Relaxed structures: Li3BiS3

The amount of Pb in Li3BiS3 was varied, by putting it in place of one Bi atom in cells of 56 and 28 atoms. In each cell the atoms and the lattice relaxed.

Pb substituting for Bi in Li3BiS3 (R3c), 12.5% Pb, spin-polarized, relaxed in PBEsol:
{"group": "R3", "cell": {"a": 10.764, "c": 31.924}, "sites": [["Bi", "3a", 0, 0, 0.1243], ["Bi", "3a", 0, 0, 0.249], ["Bi", "3a", 0, 0, 0.3741], ["Bi", "3a", 0, 0, 0.4993], ["Bi", "3a", 0, 0, 0.6242], ["Bi", "3a", 0, 0, 0.7494], ["Bi", "3a", 0, 0, 0.9994], ["Li", "9b", 0.0564, 0.7209, 0.4352], ["Li", "9b", 0.057, 0.7197, 0.6849], ["Li", "9b", 0.0571, 0.3368, 0.0599], ["Li", "9b", 0.0572, 0.7215, 0.9345], ["Li", "9b", 0.0573, 0.3373, 0.3101], ["Li", "9b", 0.0578, 0.336, 0.8101], ["Li", "9b", 0.0579, 0.3391, 0.5602], ["Li", "9b", 0.061, 0.7236, 0.1851], ["Pb", "3a", 0, 0, 0.872], ["S", "9b", 0.1976, 0.7801, 0.5004], ["S", "9b", 0.202, 0.4287, 0.1248], ["S", "9b", 0.2035, 0.7752, 0.7499], ["S", "9b", 0.2039, 0.7758, 0.9999], ["S", "9b", 0.2039, 0.4288, 0.625], ["S", "9b", 0.2042, 0.4284, 0.3753], ["S", "9b", 0.2045, 0.777, 0.2503], ["S", "9b", 0.2049, 0.4288, 0.8746]]}

Pb substituting for Bi in Li3BiS3 (R3c), 25% Pb, spin-polarized, relaxed in PBEsol:
{"group": "R3", "cell": {"a": 10.778, "c": 15.936}, "sites": [["Bi", "3a", 0, 0, 0.001], ["Bi", "3a", 0, 0, 0.5014], ["Bi", "3a", 0, 0, 0.7515], ["Li", "9b", 0.056, 0.3343, 0.1305], ["Li", "9b", 0.0572, 0.7183, 0.8798], ["Li", "9b", 0.0574, 0.7209, 0.3796], ["Li", "9b", 0.0603, 0.3377, 0.6301], ["Pb", "3a", 0, 0, 0.2561], ["S", "9b", 0.198, 0.4178, 0.9993], ["S", "9b", 0.2023, 0.7729, 0.7504], ["S", "9b", 0.2044, 0.4278, 0.4996], ["S", "9b", 0.2055, 0.7764, 0.25]]}
